Relaxed structures: Pt2NiCuAl5

Hydrostatic pressure was applied to Pt2NiCuAl5. The atoms and the lattice relaxed at each pressure.

Pt2NiCuAl5 (P3m1), relaxed in PBE (GPAW):
{"group": "P3m1", "cell": {"a": 4.116, "c": 10.251}, "sites": [["Al", "1a", 0, 0, 0.7576], ["Al", "1b", "1/3", "2/3", 0.0908], ["Al", "1b", "1/3", "2/3", 0.5793], ["Al", "1c", "2/3", "1/3", 0.4082], ["Al", "1c", "2/3", "1/3", 0.9216], ["Cu", "1a", 0, 0, 0.0016], ["Ni", "1a", 0, 0, 0.2372], ["Pt", "1b", "1/3", "2/3", 0.3349], ["Pt", "1c", "2/3", "1/3", 0.6688]]}

Pt2NiCuAl5 (P3m1), relaxed in MS2 (VASP):
{"group": "P3m1", "cell": {"a": 4.073, "c": 10.103}, "sites": [["Al", "1a", 0, 0, 0.7584], ["Al", "1b", "1/3", "2/3", 0.0895], ["Al", "1b", "1/3", "2/3", 0.5791], ["Al", "1c", "2/3", "1/3", 0.4065], ["Al", "1c", "2/3", "1/3", 0.923], ["Cu", "1a", 0, 0, 0.0032], ["Ni", "1a", 0, 0, 0.2382], ["Pt", "1b", "1/3", "2/3", 0.3333], ["Pt", "1c", "2/3", "1/3", 0.6688]]}

Pt2NiCuAl5 (P3m1), relaxed in RPBE (SIESTA):
{"group": "P3m1", "cell": {"a": 4.15, "c": 10.344}, "sites": [["Al", "1a", 0, 0, 0.7571], ["Al", "1b", "1/3", "2/3", 0.0915], ["Al", "1b", "1/3", "2/3", 0.5793], ["Al", "1c", "2/3", "1/3", 0.4078], ["Al", "1c", "2/3", "1/3", 0.921], ["Cu", "1a", 0, 0, 0.0016], ["Ni", "1a", 0, 0, 0.2375], ["Pt", "1b", "1/3", "2/3", 0.3356], ["Pt", "1c", "2/3", "1/3", 0.6686]]}

Pt2NiCuAl5 (P3m1), at 1.5 GPa, relaxed in PBEsol (Quantum ESPRESSO):
{"group": "P3m1", "cell": {"a": 4.023, "c": 10.228}, "sites": [["Al", "1a", 0, 0, 0.7623], ["Al", "1b", "1/3", "2/3", 0.0911], ["Al", "1b", "1/3", "2/3", 0.5756], ["Al", "1c", "2/3", "1/3", 0.4109], ["Al", "1c", "2/3", "1/3", 0.9208], ["Cu", "1a", 0, 0, 0.0027], ["Ni", "1a", 0, 0, 0.2348], ["Pt", "1b", "1/3", "2/3", 0.333], ["Pt", "1c", "2/3", "1/3", 0.6689]]}

Pt2NiCuAl5 (P3m1), at 1.5 GPa, relaxed in PBE (GPAW):
{"group": "P3m1", "cell": {"a": 4.093, "c": 10.239}, "sites": [["Al", "1a", 0, 0, 0.7588], ["Al", "1b", "1/3", "2/3", 0.0906], ["Al", "1b", "1/3", "2/3", 0.5786], ["Al", "1c", "2/3", "1/3", 0.4091], ["Al", "1c", "2/3", "1/3", 0.9215], ["Cu", "1a", 0, 0, 0.0016], ["Ni", "1a", 0, 0, 0.2364], ["Pt", "1b", "1/3", "2/3", 0.3345], ["Pt", "1c", "2/3", "1/3", 0.6689]]}

Pt2NiCuAl5 (P3m1), at 1.5 GPa, relaxed in RPBE (SIESTA):
{"group": "P3m1", "cell": {"a": 4.141, "c": 10.249}, "sites": [["Al", "1a", 0, 0, 0.7566], ["Al", "1b", "1/3", "2/3", 0.0901], ["Al", "1b", "1/3", "2/3", 0.5804], ["Al", "1c", "2/3", "1/3", 0.4069], ["Al", "1c", "2/3", "1/3", 0.9223], ["Cu", "1a", 0, 0, 0.0016], ["Ni", "1a", 0, 0, 0.2381], ["Pt", "1b", "1/3", "2/3", 0.3354], ["Pt", "1c", "2/3", "1/3", 0.6687]]}

Pt2NiCuAl5 (P3m1), at 3 GPa, relaxed in PBEsol (Quantum ESPRESSO):
{"group": "P3m1", "cell": {"a": 4.005, "c": 10.209}, "sites": [["Al", "1a", 0, 0, 0.763], ["Al", "1b", "1/3", "2/3", 0.0908], ["Al", "1b", "1/3", "2/3", 0.5752], ["Al", "1c", "2/3", "1/3", 0.4114], ["Al", "1c", "2/3", "1/3", 0.9209], ["Cu", "1a", 0, 0, 0.0027], ["Ni", "1a", 0, 0, 0.2343], ["Pt", "1b", "1/3", "2/3", 0.3327], ["Pt", "1c", "2/3", "1/3", 0.669]]}

Pt2NiCuAl5 (P3m1), at 3 GPa, relaxed in PBE (GPAW):
{"group": "P3m1", "cell": {"a": 4.069, "c": 10.234}, "sites": [["Al", "1a", 0, 0, 0.76], ["Al", "1b", "1/3", "2/3", 0.0905], ["Al", "1b", "1/3", "2/3", 0.5778], ["Al", "1c", "2/3", "1/3", 0.4101], ["Al", "1c", "2/3", "1/3", 0.9214], ["Cu", "1a", 0, 0, 0.0016], ["Ni", "1a", 0, 0, 0.2356], ["Pt", "1b", "1/3", "2/3", 0.3341], ["Pt", "1c", "2/3", "1/3", 0.6689]]}

Pt2NiCuAl5 (P3m1), at 3 GPa, relaxed in RPBE (SIESTA):
{"group": "P3m1", "cell": {"a": 4.12, "c": 10.22}, "sites": [["Al", "1a", 0, 0, 0.7575], ["Al", "1b", "1/3", "2/3", 0.0897], ["Al", "1b", "1/3", "2/3", 0.5798], ["Al", "1c", "2/3", "1/3", 0.4074], ["Al", "1c", "2/3", "1/3", 0.9225], ["Cu", "1a", 0, 0, 0.0016], ["Ni", "1a", 0, 0, 0.2378], ["Pt", "1b", "1/3", "2/3", 0.335], ["Pt", "1c", "2/3", "1/3", 0.6687]]}

Pt2NiCuAl5 (P3m1), at 4.5 GPa, relaxed in PBEsol (Quantum ESPRESSO):
{"group": "P3m1", "cell": {"a": 3.989, "c": 10.191}, "sites": [["Al", "1a", 0, 0, 0.7637], ["Al", "1b", "1/3", "2/3", 0.0906], ["Al", "1b", "1/3", "2/3", 0.5749], ["Al", "1c", "2/3", "1/3", 0.4119], ["Al", "1c", "2/3", "1/3", 0.921], ["Cu", "1a", 0, 0, 0.0027], ["Ni", "1a", 0, 0, 0.2338], ["Pt", "1b", "1/3", "2/3", 0.3324], ["Pt", "1c", "2/3", "1/3", 0.669]]}

Pt2NiCuAl5 (P3m1), at 4.5 GPa, relaxed in PBE (GPAW):
{"group": "P3m1", "cell": {"a": 4.046, "c": 10.234}, "sites": [["Al", "1a", 0, 0, 0.7612], ["Al", "1b", "1/3", "2/3", 0.0905], ["Al", "1b", "1/3", "2/3", 0.5769], ["Al", "1c", "2/3", "1/3", 0.4111], ["Al", "1c", "2/3", "1/3", 0.9211], ["Cu", "1a", 0, 0, 0.0017], ["Ni", "1a", 0, 0, 0.2347], ["Pt", "1b", "1/3", "2/3", 0.3338], ["Pt", "1c", "2/3", "1/3", 0.669]]}

Pt2NiCuAl5 (P3m1), at 4.5 GPa, relaxed in MS2 (VASP):
{"group": "P3m1", "cell": {"a": 3.991, "c": 10.181}, "sites": [["Al", "1a", 0, 0, 0.7635], ["Al", "1b", "1/3", "2/3", 0.0906], ["Al", "1b", "1/3", "2/3", 0.5749], ["Al", "1c", "2/3", "1/3", 0.4111], ["Al", "1c", "2/3", "1/3", 0.9214], ["Cu", "1a", 0, 0, 0.0033], ["Ni", "1a", 0, 0, 0.2341], ["Pt", "1b", "1/3", "2/3", 0.332], ["Pt", "1c", "2/3", "1/3", 0.6691]]}

Pt2NiCuAl5 (P3m1), at 4.5 GPa, relaxed in RPBE (SIESTA):
{"group": "P3m1", "cell": {"a": 4.09, "c": 10.246}, "sites": [["Al", "1a", 0, 0, 0.7594], ["Al", "1b", "1/3", "2/3", 0.09], ["Al", "1b", "1/3", "2/3", 0.5782], ["Al", "1c", "2/3", "1/3", 0.4092], ["Al", "1c", "2/3", "1/3", 0.9217], ["Cu", "1a", 0, 0, 0.0018], ["Ni", "1a", 0, 0, 0.2367], ["Pt", "1b", "1/3", "2/3", 0.3344], ["Pt", "1c", "2/3", "1/3", 0.6687]]}
